Relaxed structures: PdNi5

The outermost plane of Ni on both faces of a (100) film of PdNi5 was replaced by Mn, Co or Pt. The film has 12 atoms in its cell. They relaxed, at the in-plane lattice that an earlier step gave it.

A (100) film of PdNi5, about 8 Å thick ({110} on the underlying cubic axes), spin-polarized, relaxed in PBEsol:
12
Lattice="2.5385 0 0 0 7.0162 0 0 0 19.319" pbc="T T F"
Ni 0 3.812 6.642
Ni 0 6.813 6.671
Pd 1.269 1.8 7.571
Ni 1.269 5.309 7.934
Ni 0 3.552 9.021
Ni 0 0.046 9.071
Ni 1.269 1.79 10.248
Ni 1.269 5.3 10.298
Ni 0 3.543 11.385
Pd 0 0.036 11.748
Ni 1.269 2.04 12.648
Ni 1.269 5.04 12.677

A (100) film of PdNi5, about 8 Å thick ({110} on the underlying cubic axes), with Mn for the outermost Ni, spin-polarized, relaxed in PBEsol:
12
Lattice="2.5385 0 0 0 7.0162 0 0 0 19.0342" pbc="T T F"
Mn 0 3.768 6.329
Mn 0 6.845 6.357
Pd 1.269 1.799 7.445
Ni 1.269 5.302 7.72
Ni 0 0.032 8.929
Ni 0 3.559 8.905
Ni 1.269 1.804 10.105
Ni 1.269 5.294 10.129
Ni 0 3.55 11.315
Pd 0 0.037 11.589
Mn 1.269 2.007 12.677
Mn 1.269 5.084 12.705

A (100) film of PdNi5, about 8 Å thick ({110} on the underlying cubic axes), with Co for the outermost Ni, spin-polarized, relaxed in PBEsol:
12
Lattice="2.5385 0 0 0 7.0162 0 0 0 19.0342" pbc="T T F"
Co 0 3.818 6.505
Co 0 6.796 6.527
Pd 1.269 1.795 7.39
Ni 1.269 5.306 7.782
Ni 0 0.062 8.919
Ni 0 3.531 8.881
Ni 1.269 1.774 10.115
Ni 1.269 5.322 10.154
Ni 0 3.546 11.253
Pd 0 0.041 11.644
Co 1.269 2.056 12.507
Co 1.269 5.034 12.53

A (100) film of PdNi5, about 8 Å thick ({110} on the underlying cubic axes), with Pt for the outermost Ni, spin-polarized, relaxed in PBEsol:
12
Lattice="2.5385 0 0 0 7.0162 0 0 0 19.0342" pbc="T T F"
Pt 0 3.885 6.246
Pt 0 6.621 6.204
Pd 1.269 1.713 7.3
Ni 1.269 5.31 7.925
Ni 0 3.469 8.801
Ni 0 0.077 8.946
Ni 1.269 1.759 10.088
Ni 1.269 5.384 10.233
Ni 0 3.543 11.109
Pd 0 0.123 11.734
Pt 1.269 2.232 12.83
Pt 1.269 4.967 12.788
